TbCo8As2P3 (Pmmn)

The starting structure is that of PrCo8P5 (Pmmn), with Pr replaced by Tb, and the P on one of its sites replaced by As.

VASP relaxed the atoms and the lattice in PBE, with PBE PAW potentials (P, Co, As, Tb_3), a 520 eV cutoff, Gaussian smearing of 0.1 eV and 8×3×3 k-points along the computed cell's own vectors. The spins are collinear and spin–orbit coupling is left out, so no moment has an orbital part. An atom's moment is the part within a sphere round it, so the atoms' moments needn't add up to the cell's.

Computing times, on virtual CPUs of a shared server
Method | k-points | Work | Runs | Total CPU time
PBE (VASP) | 8×3×3 | 1 cell of 28 atoms, relaxed | 4 | 4.5 h
A total includes any relaxation, mostly from another method's geometry, and further runs for band edges, spin states, other properties or references, whose cells and meshes can differ.

The 4f electrons of Tb are frozen in the core, as in Tb³⁺, so no computed moment includes theirs. By Hund's rules the free ion has 9 μB, from spin and orbit together, and a crystal's field can lower that. The PBE formation energy is against the pure elements, each relaxed by the same method, and has no fitted corrections. In a test on known compounds, such values lay typically 0.05 eV per atom from measured enthalpies, and over 0.18 in one case of ten. It doesn't show whether the crystal is stable against other compounds.

The crystal is orthorhombic, Pmmn (No. 59, origin choice 1), with a = 3.579 Å, b = 10.527 Å, c = 9.461 Å. These and the sites are of the conventional cell, and the computed one has 28 atoms.

Element | Site | Position | Spin moment in PBE, without the 4f electrons of Tb (μB)
P | 4e | 0, 0.3114, 0.3464 | 0.00
P | 2a | 0, 0, 0.3843 | 0.00
Co | 4e | 0, 0.1664, 0.5199 | 0.00
Co | 4e | 0, 0.2534, 0.1310 | 0.00
Co | 4e | 0, 0.3641, 0.6869 | 0.00
Co | 2a | 0, 0, 0.1533 | 0.00
Co | 2b | 0, 1/2, 0.4539 | 0.00
As | 4e | 0, 0.3752, 0.9362 | 0.00
Tb | 2a | 0, 0, 0.8076 | 0.00

Property | Method and value
Net spin moment of the 28-atom cell, without the 4f electrons of Tb | PBE gives 0.00 μB
Formation energy | PBE gives −0.568 eV/atom
Volume | PBE gives 12.73 Å³ per atom

In PBE the state given has no atom with a moment of 0.1 μB or more, and no gap or one of under 0.1 eV. Its spins started with sizes of 2.5 μB on Co. The crystal was relaxed from a start with parallel spins. No antiparallel start was tried, and one might keep its moments. The relaxation kept the symmetry of the atoms and their starting spins. Any distortions of under 0.02 Å were then averaged out.